CsCoTlF6 (Imma)

The starting structure is that of CsCuTlF6 (Imma), with Cu replaced by Co.

Method
VASP relaxed the atoms and the lattice in PBE+U, with PBE PAW potentials (F, Co, Cs_sv, Tl_d), a 520 eV cutoff, Gaussian smearing of 0.05 eV, U = 3.32 eV on Co d and 4×4×4 k-points along the computed cell's own vectors. r2SCAN was run once at that geometry, with no U, from the same starting spins. The spins are collinear and spin–orbit coupling is left out, so no moment has an orbital part. An atom's moment is the part within a sphere round it, so the atoms' moments needn't add up to the cell's. In a test, such moments on V to Ni lay typically 0.2 to 0.4 μB from measured ordered moments. In a test, a search of spin orders like the one below ended with antiparallel spins for three in four known antiferromagnets, and with parallel ones for seven in eight ferromagnets.

Computing times, on virtual CPUs of a shared Intel Xeon server
Method | k-points | Work | Runs | Total CPU time
PBE+U (VASP) | 4×4×4 | 1 cell of 18 atoms, relaxed | 7 | 5.6 h
r2SCAN (VASP) | 4×4×4 | 1 cell of 18 atoms, fixed geometry | 1 | 2.6 h
A total includes any relaxation, mostly from another method's geometry, and further runs for band edges, spin states, other properties or references, whose cells and meshes can differ.

The PBE+U formation energy is against the pure elements, each relaxed by the same method but with no U on Co. It includes the fitted corrections of Wang et al. (2021) that the Materials Project uses: −0.462 eV for each F and −1.638 eV for each Co. In a test on known compounds, such values lay typically 0.05 eV per atom from measured enthalpies, and over 0.18 in one case of ten. It doesn't show whether the crystal is stable against other compounds.

Structure
The crystal is orthorhombic (Imma). Its 18-atom cell in fractional coordinates:
a, b, c = 7.823, 7.823, 7.823 Å; α, β, γ = 121.42°, 117.83°, 90.68°
F 0.344 0.094 0.25
F 0.9545 0.7045 0.25
F 0.3129 0.6647 0.2141
F 0.9505 0.0987 0.2859
F 0.3129 0.0987 0.6482
F 0.9505 0.6647 0.8518
F 0.656 0.906 0.75
F 0.0455 0.2955 0.75
F 0.6871 0.3353 0.7859
F 0.0495 0.9013 0.7141
F 0.6871 0.9013 0.3518
F 0.0495 0.3353 0.1482
Co 0 0 0.5
Co 0 0.5 0
Cs 0.3378 0.5878 0.75
Cs 0.6622 0.4122 0.25
Tl 0 0 0
Tl 0.5 0 0.5

Spin moments in μB, in the same order of atoms:
PBE+U: 0.00 0.00 −0.02 0.02 0.02 −0.02 0.00 0.00 −0.02 0.02 0.02 −0.02 2.78 −2.78 0.00 0.00 0.00 0.00
r2SCAN: 0.00 0.00 −0.03 0.03 0.03 −0.03 0.00 0.00 −0.03 0.03 0.03 −0.03 2.76 −2.76 0.00 0.00 0.00 0.00

Results
Property | Method and value
Net spin moment of the 18-atom cell | PBE+U gives 0.00 μB, r2SCAN gives 0.00 μB
Formation energy | PBE+U gives −2.462 eV/atom
Volume | PBE+U gives 18.89 Å³ per atom

In PBE+U the state given has antiparallel spins that cancel, and a gap at the computed k-points. Its spins started with sizes of 4 μB on Co. The crystal was first relaxed from a start with parallel spins, and one other pattern of signs was then tried at that geometry. That lay 14 meV per atom of Co below the first state, so it was relaxed in its turn and is the one given. The first had parallel spins, with a net moment of 6.00 μB for this cell. An order that wasn't tried may lie lower. The relaxation kept the symmetry of the atoms and their starting spins. Any distortions of under 0.02 Å were then averaged out.